Relaxed structures: HfZrN2

The Zr and Hf atoms of HfZrN2 were arranged in different patterns on the sites that they share. All patterns used one cell of 16 atoms with 8 of these sites, and the atoms and the lattice relaxed.

HfZrN2 (P-1), relaxed in PBEsol (VASP):
{"group": "P-1", "cell": {"a": 3.143, "b": 5.445, "c": 6.255, "alpha": 115.79, "beta": 104.54, "gamma": 90.0}, "sites": [["Hf", "2i", 0.3755, 0.7084, 0.751], ["N", "1a", 0, 0, 0], ["N", "1e", 0.5, 0.5, 0], ["N", "2i", 0.2488, 0.2564, 0.4977], ["Zr", "2i", 0.1257, 0.7918, 0.2512]]}
